Crystal record: Mn3Bi4O6F6 (I-43m)

The starting structure is that of Zn3Sb4O6F6 (I-43m), with Zn replaced by Mn, and Sb replaced by Bi.

VASP relaxed the atoms and the lattice in PBE+U, with PBE PAW potentials (O, F, Mn_pv, Bi), a 520 eV cutoff, Gaussian smearing of 0.05 eV, U = 3.9 eV on Mn d and 4×4×4 k-points along the computed cell's own vectors. r2SCAN was run once at that geometry, with no U, from the same starting spins. The spins are collinear and spin–orbit coupling is left out, so no moment has an orbital part. An atom's moment is the part within a sphere round it, so the atoms' moments needn't add up to the cell's. In a test, such moments on V to Ni lay typically 0.2 to 0.4 μB from measured ordered moments. In a test, a search of spin orders like the one below ended with antiparallel spins for three in four known antiferromagnets, and with parallel ones for seven in eight ferromagnets.

Computing times, on virtual CPUs of a shared Intel Xeon server
Method | k-points | Work | Runs | Total CPU time
PBE+U (VASP) | 4×4×4 | 1 cell of 19 atoms, relaxed | 5 | 72 min
r2SCAN (VASP) | 4×4×4 | 1 cell of 19 atoms, fixed geometry | 1 | 52 min
A total includes any relaxation, mostly from another method's geometry, and further runs for band edges, spin states, other properties or references, whose cells and meshes can differ.

A machine-learned potential finds that the relaxed structure, once disturbed, distorts and gains about 26 meV per atom or more. The PBE+U formation energy is against the pure elements, each relaxed by the same method but with no U on Mn. It includes the fitted corrections of Wang et al. (2021) that the Materials Project uses: −0.687 eV for each O, −0.462 eV for each F and −1.668 eV for each Mn. In a test on known compounds, such values lay typically 0.05 eV per atom from measured enthalpies, and over 0.18 in one case of ten. It doesn't show whether the crystal is stable against other compounds.

Net spin moment of the 19-atom cell: PBE+U gives 5.00 μB, r2SCAN gives 5.00 μB
Formation energy: PBE+U gives −2.261 eV/atom
Volume: PBE+U gives 17.01 Å³ per atom

In PBE+U the state given has antiparallel spins that don't cancel, and a gap at the computed k-points. Its spins started with sizes of 5 μB on Mn. The crystal was first relaxed from a start with parallel spins, and one other pattern of signs was then tried at that geometry. That lay 13 meV per atom of Mn below the first state, so it was relaxed in its turn and is the one given. The first had parallel spins, with a net moment of 15.00 μB for this cell. An order that wasn't tried may lie lower. The relaxation kept the symmetry of the atoms and their starting spins. Any distortions of under 0.02 Å were then averaged out.

The crystal is cubic (I-43m). Its 19-atom cell in JSON:
{"lattice_angstrom": [[-4.323, 4.323, 4.323], [4.323, -4.323, 4.323], [4.323, 4.323, -4.323]], "species": ["O", "O", "O", "O", "O", "O", "F", "F", "F", "F", "F", "F", "Mn", "Mn", "Mn", "Bi", "Bi", "Bi", "Bi"], "fractional": [[0.0, 0.746, 0.746], [0.254, 0.0, 0.254], [0.0, 0.254, 0.254], [0.746, 0.0, 0.746], [0.254, 0.254, 0.0], [0.746, 0.746, 0.0], [0.25, 0.75, 0.5], [0.75, 0.25, 0.5], [0.5, 0.25, 0.75], [0.5, 0.75, 0.25], [0.75, 0.5, 0.25], [0.25, 0.5, 0.75], [0.0, 0.5, 0.5], [0.5, 0.0, 0.5], [0.5, 0.5, 0.0], [0.3226, 0.0, 0.0], [0.0, 0.0, 0.3226], [0.0, 0.3226, 0.0], [0.6774, 0.6774, 0.6774]]}

Spin moments in μB, in the same order of atoms:
PBE+U: 0.01 0.01 0.01 0.01 0.00 0.00 0.04 0.04 0.00 0.00 0.00 0.00 4.64 4.64 −4.63 0.01 0.01 0.01 0.01
r2SCAN: 0.01 0.01 0.01 0.01 0.00 0.00 0.05 0.05 0.00 0.00 0.00 0.00 4.57 4.57 −4.55 0.01 0.01 0.01 0.01